Relaxed structures: Cd3Zn5S8

In Cd3Zn5S8, one Zn atom in 15 (site 1 of 5) was replaced by Mg or Al. All runs used one cell of 48 atoms, in which the atoms and the lattice relaxed.

Mg substituting for Zn (site 1 of 5) in Cd3Zn5S8 (P3m1), 1 in 15, relaxed in PBEsol (VASP):
{"group": "P31m", "cell": {"a": 6.767, "c": 25.862}, "sites": [["Cd", "3c", 0, 0.3359, 0.6282], ["Cd", "3c", 0, 0.3368, 0.8853], ["Cd", "3c", 0, 0.6671, 0.4915], ["Mg", "1a", 0, 0, 0.7548], ["S", "1a", 0, 0, 0.2174], ["S", "1a", 0, 0, 0.4517], ["S", "1a", 0, 0, 0.8481], ["S", "2b", "1/3", "2/3", 0.2172], ["S", "2b", "1/3", "2/3", 0.452], ["S", "2b", "1/3", "2/3", 0.8442], ["S", "3c", 0, 0.3335, 0.3351], ["S", "3c", 0, 0.3341, 0.9824], ["S", "3c", 0, 0.3454, 0.7251], ["S", "3c", 0, 0.6669, 0.0999], ["S", "3c", 0, 0.6688, 0.5881], ["Zn", "1a", 0, 0, 0.1277], ["Zn", "1a", 0, 0, 0.3624], ["Zn", "2b", "1/3", "2/3", 0.1275], ["Zn", "2b", "1/3", "2/3", 0.3627], ["Zn", "2b", "1/3", "2/3", 0.7544], ["Zn", "3c", 0, 0.3335, 0.2452], ["Zn", "3c", 0, 0.6671, 0.0102]]}

Al substituting for Zn (site 1 of 5) in Cd3Zn5S8 (P3m1), 1 in 15, relaxed in PBEsol (VASP):
{"group": "P31m", "cell": {"a": 6.762, "c": 25.961}, "sites": [["Al", "1a", 0, 0, 0.7551], ["Cd", "3c", 0, 0.3308, 0.6272], ["Cd", "3c", 0, 0.3355, 0.8863], ["Cd", "3c", 0, 0.6663, 0.4908], ["S", "1a", 0, 0, 0.2171], ["S", "1a", 0, 0, 0.4514], ["S", "1a", 0, 0, 0.8426], ["S", "2b", "1/3", "2/3", 0.2172], ["S", "2b", "1/3", "2/3", 0.4512], ["S", "2b", "1/3", "2/3", 0.845], ["S", "3c", 0, 0.3253, 0.7266], ["S", "3c", 0, 0.3323, 0.9825], ["S", "3c", 0, 0.3332, 0.3347], ["S", "3c", 0, 0.6645, 0.5878], ["S", "3c", 0, 0.6665, 0.1], ["Zn", "1a", 0, 0, 0.1277], ["Zn", "1a", 0, 0, 0.3623], ["Zn", "2b", "1/3", "2/3", 0.1279], ["Zn", "2b", "1/3", "2/3", 0.362], ["Zn", "2b", "1/3", "2/3", 0.7564], ["Zn", "3c", 0, 0.3332, 0.2451], ["Zn", "3c", 0, 0.6659, 0.0108]]}
